Relaxed structures: HfTiTl4Al6

The Ti and Hf atoms of HfTiTl4Al6 were arranged in different patterns on the sites that they share. All patterns used one cell of 24 atoms with 4 of these sites, and the atoms and the lattice relaxed.

HfTiTl4Al6 (Fmm2), relaxed in r2SCAN:
{"group": "Fmm2", "cell": {"a": 8.461, "b": 8.463, "c": 13.862}, "sites": [["Al", "8b", 0.25, 0.25, 0.4999], ["Al", "8c", 0, 0.244, 0.1338], ["Al", "8d", 0.2442, 0, 0.8663], ["Hf", "4a", 0, 0, 0.5], ["Ti", "4a", 0, 0, 0.9998], ["Tl", "8c", 0, 0.249, 0.3326], ["Tl", "8d", 0.2488, 0, 0.6674]]}

HfTiTl4Al6 (Fmm2), relaxed in PBEsol:
{"group": "Fmm2", "cell": {"a": 8.304, "b": 8.311, "c": 14.035}, "sites": [["Al", "8b", 0.25, 0.25, 0.4998], ["Al", "8c", 0, 0.2436, 0.1356], ["Al", "8d", 0.2436, 0, 0.8646], ["Hf", "4a", 0, 0, 0.5001], ["Ti", "4a", 0, 0, 0.0001], ["Tl", "8c", 0, 0.2476, 0.3327], ["Tl", "8d", 0.2476, 0, 0.6672]]}

HfTiTl4Al6 (Pmm2), relaxed in r2SCAN:
{"group": "Pmm2", "cell": {"a": 4.231, "b": 8.449, "c": 6.934}, "sites": [["Al", "1c", 0.5, 0, 0.2649], ["Al", "1d", 0.5, 0.5, 0.2713], ["Al", "2g", 0, 0.2433, 0.7323], ["Al", "2h", 0.5, 0.2459, 0.9995], ["Hf", "1b", 0, 0.5, 0.9985], ["Ti", "1a", 0, 0, 0.0018], ["Tl", "1c", 0.5, 0, 0.6673], ["Tl", "1d", 0.5, 0.5, 0.664], ["Tl", "2g", 0, 0.2467, 0.3342]]}

HfTiTl4Al6 (Pmm2), relaxed in PBEsol:
{"group": "Pmm2", "cell": {"a": 4.152, "b": 8.291, "c": 7.027}, "sites": [["Al", "1c", 0.5, 0, 0.2685], ["Al", "1d", 0.5, 0.5, 0.2754], ["Al", "2g", 0, 0.2439, 0.7288], ["Al", "2h", 0.5, 0.2448, 0.9993], ["Hf", "1b", 0, 0.5, 0.9991], ["Ti", "1a", 0, 0, 0.0019], ["Tl", "1c", 0.5, 0, 0.6676], ["Tl", "1d", 0.5, 0.5, 0.6644], ["Tl", "2g", 0, 0.2468, 0.3335]]}

HfTiTl4Al6 (Amm2), relaxed in r2SCAN:
{"group": "Amm2", "cell": {"a": 4.226, "b": 8.46, "c": 13.862}, "sites": [["Al", "2b", 0.5, 0, 0.1314], ["Al", "2b", 0.5, 0, 0.6365], ["Al", "4d", 0, 0.2436, 0.866], ["Al", "4e", 0.5, 0.2467, 0], ["Hf", "2a", 0, 0, 0.4993], ["Ti", "2a", 0, 0, 0.0009], ["Tl", "2b", 0.5, 0, 0.3304], ["Tl", "2b", 0.5, 0, 0.8352], ["Tl", "4d", 0, 0.2475, 0.1671]]}

HfTiTl4Al6 (Amm2), relaxed in PBEsol:
{"group": "Amm2", "cell": {"a": 4.146, "b": 8.31, "c": 14.041}, "sites": [["Al", "2b", 0.5, 0, 0.1333], ["Al", "2b", 0.5, 0, 0.6384], ["Al", "4d", 0, 0.2443, 0.8642], ["Al", "4e", 0.5, 0.246, 0.0001], ["Hf", "2a", 0, 0, 0.4993], ["Ti", "2a", 0, 0, 0.0004], ["Tl", "2b", 0.5, 0, 0.3306], ["Tl", "2b", 0.5, 0, 0.8357], ["Tl", "4d", 0, 0.2474, 0.1669]]}
